WTiGe2 (P-6m2)

The starting structure is that of TiSi (Pmm2), with half of the Ti replaced by W and Si replaced by Ge in one ordered arrangement.

How was it computed?
We optimised the atoms and lattice with plane-wave r2SCAN in our DFT code, keeping the symmetry. For comparison we relaxed it with PBEsol (our DFT code).

Computing times, on virtual CPUs of a shared AMD EPYC server
Method | k-points | One run
r2SCAN (our DFT code) | 15×15×5 | 38 s on 1 CPU
PBEsol (our DFT code) | 15×15×5 | 44 s on 1 CPU
r2SCAN+SOC (our DFT code) | 15×15×5 | 70 s on 1 CPU
HSE06 (our DFT code) | 12×12×4 | 46 s on 4 CPUs
RPA@r2SCAN (VASP) | n/a | not given
PBEsol+DMFT (w2dynamics) | 24×24×8 | not given
One run is the wall time to compute the 4-atom cell from scratch, at fixed geometry with those k-points, plus any analysis of its bands, orbitals and charges, which differs between methods. The RPA's time for a cell covers about twenty starts of its program, on the primitive cell and several k-meshes, which count as one run. DMFT's k-points and times are for primitive cells, which can have fewer atoms, and one run covers its bands and all the iterations of its loop.

The plasma energy is the unscreened one, from the bands' slopes on the Fermi surface, which was sampled on a fine grid of its own, and not on the k-mesh. It is not the plasmon's energy, which is shifted by transitions between bands. Among metals that have been measured, Drude fits to optical data mostly come within 10% of such values for simple and noble metals. They are up to about 40% lower for transition metals and their compounds, and lower still for strongly correlated ones. The mean over directions is a root mean square. Spin-orbit coupling can matter with W: in tests on metals with 5d elements, it lowered the plasma energy by 5% typically and 17% at most. The resistivity is only the part that phonons cause in a perfect, ordered crystal, by the Boltzmann equation with harmonic phonons and no thermal expansion. In tests, half of 74 compounds measured 1.1 to 2 times r2SCAN's value, or 1.2 to 2.1 times PBEsol's, in part from their defects. A quarter measured more, carbides often several times as much, and a few about a third less than was computed. Spin-orbit coupling is left out, and can matter with W: in tests with Ta, W, Re, Ir and Pt, leaving it out put the resistivity 4 to 36% low. The mean over directions is the inverse of the mean conductivity, and is near a polycrystal's value.

Where are the atoms?
The crystal is hexagonal (P-6m2). Its primitive cell in POSCAR format:
WTiGe2
1.0
-3.0295 0 0
1.5147 0 -2.6236
0 -7.97 0
Ti Ge W
1 2 1
Direct
0.0326 0.0652 0.5
0.3659 0.7318 0.2452
0.3659 0.7318 0.7548
0.0326 0.0652 0

What does the calculation predict?
Property | Method and value
Formation energy (eV/atom) | r2SCAN gives −0.086, PBEsol gives −0.195
Volume per atom (Å³) | r2SCAN gives 15.84, PBEsol gives 15.54
Resistivity from phonons at 300 K (mean over directions), in μΩ cm | r2SCAN gives 19.9, PBEsol gives 16.2
Drude plasma energy (mean over directions), in eV | r2SCAN gives 4.78, PBEsol gives 4.88

It has no band gap in r2SCAN, and the states at the Fermi level are mainly Ti d and W d. It has none in HSE06 either. Dynamical mean-field theory (PBEsol+DMFT in w2dynamics; U = 3.7 eV and J = 0.57 eV on Ti d) describes the paramagnet at 600 K. Such results depend on U and J. The paramagnet is a Fermi liquid. It has a mass enhancement of 1.1 and no large unscreened d moment.

What is known of its stability?
At 0 K, r2SCAN finds no imaginary vibration in a supercell of 200 atoms. The RPA's numerical error is about 5 meV per atom in a crystal with a clear gap and 15 in one without, or at times three times that, so it doesn't resolve smaller differences. In RPA@r2SCAN (VASP), at the r2SCAN geometry, this crystal's formation energy from the elements is −0.112 eV/atom.